Relaxed structures: CuGaTe2

In CuGaTe2, one Ga atom in 8 was replaced by Pt, Au or Bi. All runs used one cell of 32 atoms, in which the atoms and the lattice relaxed.

Pt substituting for Ga in CuGaTe2 (I-42d), 1 in 8, relaxed in r2SCAN:
{"group": "I-4", "cell": {"a": 8.541, "c": 23.8}, "sites": [["Cu", "4e", 0, 0, 0.2507], ["Cu", "4f", 0, 0.5, 0.5005], ["Cu", "8g", 0.2478, 0.2508, 0.6247], ["Ga", "2a", 0, 0, 0], ["Ga", "2c", 0, 0.5, 0.25], ["Ga", "2d", 0, 0.5, 0.75], ["Ga", "8g", 0.2424, 0.7472, 0.6226], ["Pt", "2b", 0, 0, 0.5], ["Te", "8g", 0.0037, 0.7561, 0.3136], ["Te", "8g", 0.0049, 0.2554, 0.0627], ["Te", "8g", 0.0062, 0.7561, 0.8125], ["Te", "8g", 0.0108, 0.255, 0.5592]]}

Pt substituting for Ga in CuGaTe2 (I-42d), 1 in 8, relaxed in PBEsol:
{"group": "I-4", "cell": {"a": 8.472, "c": 23.676}, "sites": [["Cu", "4e", 0, 0, 0.2508], ["Cu", "4f", 0, 0.5, 0.5006], ["Cu", "8g", 0.249, 0.7493, 0.8751], ["Ga", "2a", 0, 0, 0], ["Ga", "2c", 0, 0.5, 0.25], ["Ga", "2d", 0, 0.5, 0.75], ["Ga", "8g", 0.2415, 0.7471, 0.6226], ["Pt", "2b", 0, 0, 0.5], ["Te", "8g", 0.0054, 0.7576, 0.3137], ["Te", "8g", 0.006, 0.2574, 0.0626], ["Te", "8g", 0.0076, 0.7581, 0.8124], ["Te", "8g", 0.0133, 0.2549, 0.5593]]}

Pt substituting for Ga in CuGaTe2 (I-42d), 1 in 8, relaxed in HSE06:
{"group": "I-4", "cell": {"a": 8.586, "c": 23.785}, "sites": [["Cu", "4e", 0, 0, 0.2502], ["Cu", "4f", 0, 0.5, 0], ["Cu", "8g", 0.2477, 0.2503, 0.6248], ["Ga", "2a", 0, 0, 0], ["Ga", "2c", 0, 0.5, 0.25], ["Ga", "2d", 0, 0.5, 0.75], ["Ga", "8g", 0.2429, 0.7475, 0.6226], ["Pt", "2b", 0, 0, 0.5], ["Te", "8g", 0.0014, 0.7544, 0.3134], ["Te", "8g", 0.003, 0.2533, 0.0627], ["Te", "8g", 0.0041, 0.7533, 0.8128], ["Te", "8g", 0.0083, 0.2536, 0.559]]}

Au substituting for Ga in CuGaTe2 (I-42d), 1 in 8, relaxed in r2SCAN:
{"group": "I-4", "cell": {"a": 8.502, "c": 24.19}, "sites": [["Au", "2b", 0, 0, 0.5], ["Cu", "4e", 0, 0, 0.253], ["Cu", "4f", 0, 0.5, 0.5015], ["Cu", "8g", 0.246, 0.7512, 0.8742], ["Ga", "2a", 0, 0, 0], ["Ga", "2c", 0, 0.5, 0.25], ["Ga", "2d", 0, 0.5, 0.75], ["Ga", "8g", 0.2453, 0.7454, 0.6243], ["Te", "8g", 0.0046, 0.256, 0.0623], ["Te", "8g", 0.005, 0.754, 0.314], ["Te", "8g", 0.0057, 0.7596, 0.8106], ["Te", "8g", 0.0094, 0.2598, 0.5639]]}

Au substituting for Ga in CuGaTe2 (I-42d), 1 in 8, relaxed in PBEsol:
{"group": "I-4", "cell": {"a": 8.436, "c": 24.033}, "sites": [["Au", "2b", 0, 0, 0.5], ["Cu", "4e", 0, 0, 0.2531], ["Cu", "4f", 0, 0.5, 0.5011], ["Cu", "8g", 0.2457, 0.7518, 0.8743], ["Ga", "2a", 0, 0, 0], ["Ga", "2c", 0, 0.5, 0.25], ["Ga", "2d", 0, 0.5, 0.75], ["Ga", "8g", 0.2448, 0.7456, 0.6241], ["Te", "8g", 0.0061, 0.2576, 0.0623], ["Te", "8g", 0.0067, 0.7556, 0.3141], ["Te", "8g", 0.007, 0.7613, 0.8107], ["Te", "8g", 0.0116, 0.2602, 0.5634]]}

Bi substituting for Ga in CuGaTe2 (I-42d), 1 in 8, relaxed in r2SCAN:
{"group": "I-4", "cell": {"a": 8.606, "c": 24.317}, "sites": [["Bi", "2b", 0, 0, 0.5], ["Cu", "4e", 0, 0, 0.2556], ["Cu", "4f", 0, 0.5, 0.0011], ["Cu", "8g", 0.241, 0.2442, 0.1279], ["Ga", "2a", 0, 0, 0], ["Ga", "2c", 0, 0.5, 0.25], ["Ga", "2d", 0, 0.5, 0.75], ["Ga", "8g", 0.2437, 0.2449, 0.8725], ["Te", "8g", 0.0047, 0.2545, 0.0624], ["Te", "8g", 0.0049, 0.7511, 0.3139], ["Te", "8g", 0.0054, 0.7625, 0.8082], ["Te", "8g", 0.0059, 0.2816, 0.5717]]}

Bi substituting for Ga in CuGaTe2 (I-42d), 1 in 8, relaxed in PBEsol:
{"group": "I-4", "cell": {"a": 8.537, "c": 24.151}, "sites": [["Bi", "2b", 0, 0, 0.5], ["Cu", "4e", 0, 0, 0.2556], ["Cu", "4f", 0, 0.5, 0.0017], ["Cu", "8g", 0.2408, 0.244, 0.1278], ["Ga", "2a", 0, 0, 0], ["Ga", "2c", 0, 0.5, 0.25], ["Ga", "2d", 0, 0.5, 0.75], ["Ga", "8g", 0.2442, 0.2454, 0.8726], ["Te", "8g", 0.0063, 0.2559, 0.0625], ["Te", "8g", 0.0066, 0.764, 0.8083], ["Te", "8g", 0.007, 0.7528, 0.314], ["Te", "8g", 0.0082, 0.2841, 0.5714]]}

Bi substituting for Ga in CuGaTe2 (I-42d), 1 in 8, relaxed in HSE06:
{"group": "I-4", "cell": {"a": 8.641, "c": 24.394}, "sites": [["Bi", "2b", 0, 0, 0.5], ["Cu", "4e", 0, 0, 0.2558], ["Cu", "4f", 0, 0.5, 0.0016], ["Cu", "8g", 0.2415, 0.2445, 0.1279], ["Ga", "2a", 0, 0, 0], ["Ga", "2c", 0, 0.5, 0.25], ["Ga", "2d", 0, 0.5, 0.75], ["Ga", "8g", 0.243, 0.2449, 0.8724], ["Te", "8g", 0.0021, 0.7487, 0.3139], ["Te", "8g", 0.0023, 0.2518, 0.0625], ["Te", "8g", 0.0033, 0.2796, 0.5715], ["Te", "8g", 0.0036, 0.7602, 0.8081]]}
